Relaxed structures: Ba2Sb

A uniaxial stress strained Ba2Sb along [110]. Positive strain is tensile. The atoms and the rest of the lattice relaxed, so that the only stress is the imposed one.

Ba2Sb (I4/mmm), -0.5% uniaxial strain along [110], relaxed in r2SCAN:
{"group": "Fmmm", "cell": {"a": 7.381, "b": 7.422, "c": 19.039}, "sites": [["Ba", "8e", 0.25, 0.25, 0], ["Ba", "8i", 0, 0, 0.3198], ["Sb", "8i", 0, 0, 0.1338]]}

Ba2Sb (I4/mmm), -0.5% uniaxial strain along [110], relaxed in PBEsol:
{"group": "Fmmm", "cell": {"a": 7.204, "b": 7.243, "c": 18.787}, "sites": [["Ba", "8e", 0.25, 0.25, 0], ["Ba", "8i", 0, 0, 0.181], ["Sb", "8i", 0, 0, 0.3669]]}

Ba2Sb (I4/mmm), -1% uniaxial strain along [110], relaxed in r2SCAN:
{"group": "Fmmm", "cell": {"a": 7.343, "b": 7.426, "c": 19.06}, "sites": [["Ba", "8e", 0.25, 0.25, 0], ["Ba", "8i", 0, 0, 0.3198], ["Sb", "8i", 0, 0, 0.1338]]}

Ba2Sb (I4/mmm), -1% uniaxial strain along [110], relaxed in PBEsol:
{"group": "Fmmm", "cell": {"a": 7.168, "b": 7.246, "c": 18.808}, "sites": [["Ba", "8e", 0.25, 0.25, 0], ["Ba", "8i", 0, 0, 0.181], ["Sb", "8i", 0, 0, 0.3669]]}

Ba2Sb (I4/mmm), -1.5% uniaxial strain along [110], relaxed in r2SCAN:
{"group": "Fmmm", "cell": {"a": 7.306, "b": 7.43, "c": 19.08}, "sites": [["Ba", "8e", 0.25, 0.25, 0], ["Ba", "8i", 0, 0, 0.3198], ["Sb", "8i", 0, 0, 0.1339]]}

Ba2Sb (I4/mmm), -1.5% uniaxial strain along [110], relaxed in PBEsol:
{"group": "Fmmm", "cell": {"a": 7.132, "b": 7.248, "c": 18.829}, "sites": [["Ba", "8e", 0.25, 0.25, 0], ["Ba", "8i", 0, 0, 0.1811], ["Sb", "8i", 0, 0, 0.3669]]}

Ba2Sb (I4/mmm), -1.5% uniaxial strain along [110], other dimensions held, relaxed in r2SCAN:
{"group": "Fmmm", "cell": {"a": 7.306, "b": 7.418, "c": 19.019}, "sites": [["Ba", "8e", 0.25, 0.25, 0], ["Ba", "8i", 0, 0, 0.1802], ["Sb", "8i", 0, 0, 0.3661]]}

Ba2Sb (I4/mmm), -1.5% uniaxial strain along [110], other dimensions held, relaxed in PBEsol:
{"group": "Fmmm", "cell": {"a": 7.132, "b": 7.241, "c": 18.767}, "sites": [["Ba", "8e", 0.25, 0.25, 0], ["Ba", "8i", 0, 0, 0.1811], ["Sb", "8i", 0, 0, 0.3669]]}
